Crystal record: PdNi5Te3Se5 (Cm)

This crystal was modelled from PdNi5Se8 (F-43m) by replacing 37.5% of the Se by Te in an ordered pattern.

Method
r2SCAN: meta-GGA DFT (VASP), gave the structure
PBEsol: plane-wave DFT (VASP), relaxed for itself
MACE-MPA-0: machine-learned potential, relaxed for itself

Computing times, on virtual CPUs of a shared Intel Xeon server
Method | k-points | One run
r2SCAN (VASP) | 6×6×6 | 5.4 min on 16 CPUs
PBEsol (VASP) | 6×6×6 | 2.8 min on 8 CPUs
mBEEF (VASP) | 6×6×6 | 9.9 min on 12 CPUs
MACE-MPA-0 | n/a | under 1 s on 1 CPU
One run is the wall time to compute the 14-atom cell from scratch, at fixed geometry with those k-points, plus any analysis of its bands, orbitals and charges, which differs between methods.

The properties listed below are for a state with no moment on Ni. The density of states is a broadened average over interpolated bands, and can be 20% or more from the value at the Fermi level itself.

Structure
The crystal is monoclinic (Cm). Its primitive cell in extended XYZ format, in Å:
14
Lattice="0.0372 5.1833 5.188 5.1224 0.0981 5.1271 5.2205 5.2205 0" pbc="T T T"
Ni 5.094 5.347 10.016
Ni 6.426 6.561 6.452
Ni 6.471 3.97 3.854
Ni 3.88 4.015 6.452
Ni 3.914 6.527 3.933
Se 4.083 4.125 4.066
Se 4.046 6.395 6.348
Se 6.316 6.358 4.066
Se 8.942 9.08 8.875
Se 6.582 6.719 8.875
Te 6.413 4.028 6.399
Te 8.974 6.688 6.477
Te 6.538 9.123 6.456
Pd 2.735 2.485 2.828

Stability
At 0 K, MACE-MPA-0 finds no imaginary vibration at the zone centre. Its r2SCAN energy of mixing from PdNi5Se8 and PdNi5Te8 in the F-43m structure is +13 meV/atom.

Properties
Formation energy (eV/atom): r2SCAN gives −0.305, PBEsol gives −0.294, MACE-MPA-0 gives −0.291
Volume per atom (Å³): r2SCAN gives 19.56, PBEsol gives 19.00, MACE-MPA-0 gives 19.93
Bulk modulus (GPa): MACE-MPA-0 gives 86
Density of states within 0.4 eV of E_F (states/eV per atom): r2SCAN gives 0.58, PBEsol gives 0.60

It has no band gap in r2SCAN.